Relaxed structures: HfTa3Si4

Hydrostatic pressure was applied to HfTa3Si4. The atoms and the lattice relaxed at each pressure.

HfTa3Si4 (Pmma), at 1.5 GPa, relaxed in LDA (VASP):
{"group": "Pmma", "cell": {"a": 3.542, "b": 7.516, "c": 9.3}, "sites": [["Hf", "2f", 0.25, 0.5, 0.3691], ["Si", "4k", 0.25, 0.2441, 0.6126], ["Si", "4k", 0.25, 0.2494, 0.1331], ["Ta", "2e", 0.25, 0, 0.3692], ["Ta", "2e", 0.25, 0, 0.8805], ["Ta", "2f", 0.25, 0.5, 0.8818]]}

HfTa3Si4 (Pmma), at 3 GPa, relaxed in LDA (VASP):
{"group": "Pmma", "cell": {"a": 3.537, "b": 7.503, "c": 9.251}, "sites": [["Hf", "2f", 0.25, 0.5, 0.3695], ["Si", "4k", 0.25, 0.2443, 0.6143], ["Si", "4k", 0.25, 0.2495, 0.1319], ["Ta", "2e", 0.25, 0, 0.3698], ["Ta", "2e", 0.25, 0, 0.8799], ["Ta", "2f", 0.25, 0.5, 0.8813]]}

HfTa3Si4 (Pmma), at 6 GPa, relaxed in LDA (VASP):
{"group": "Pmma", "cell": {"a": 3.526, "b": 7.476, "c": 9.165}, "sites": [["Hf", "2f", 0.25, 0.5, 0.3701], ["Si", "4k", 0.25, 0.2447, 0.6168], ["Si", "4k", 0.25, 0.2496, 0.1301], ["Ta", "2e", 0.25, 0, 0.3707], ["Ta", "2e", 0.25, 0, 0.8788], ["Ta", "2f", 0.25, 0.5, 0.8804]]}
